Relaxed structures: GeSb2Te4

Films of GeSb2Te4 with (10-11) faces were cut to different thicknesses. Each has the bulk's composition, and bare surfaces. Indices refer to the conventional cell of the ordered crystal (R-3m). The in-plane lattice was held at the bulk's, and all atoms relaxed.

The (10-11) surface of GeSb2Te4 (R-3m), 3.7 Å film, relaxed in PBEsol:
7
Lattice="4.2464 0 0 -2.1232 12.9834 0 0 0 16.1453" pbc="T T F"
Te 0 4.687 6.124
Sb 2.123 6.496 6.989
Te 0 2.155 7.539
Ge 2.123 0.347 8.073
Te 2.123 11.523 8.606
Sb 0 7.182 9.156
Te 2.123 8.991 10.021

The (10-11) surface of GeSb2Te4 (R-3m), 7.3 Å film, relaxed in PBEsol:
14
Lattice="4.2464 0 0 -2.1232 12.9834 0 0 0 19.806" pbc="T T F"
Te 0 4.916 5.885
Sb 2.123 6.182 7.276
Te 2.123 11.308 7.523
Te 0 2.043 8.646
Ge 0 12.796 8.577
Sb 0 8.074 8.937
Te 2.123 4.301 9.563
Te 2.123 9.723 10.243
Sb 0 5.95 10.869
Ge 0 1.228 11.229
Te 0 11.982 11.16
Te 2.123 2.717 12.283
Sb 2.123 7.843 12.53
Te 0 9.108 13.921
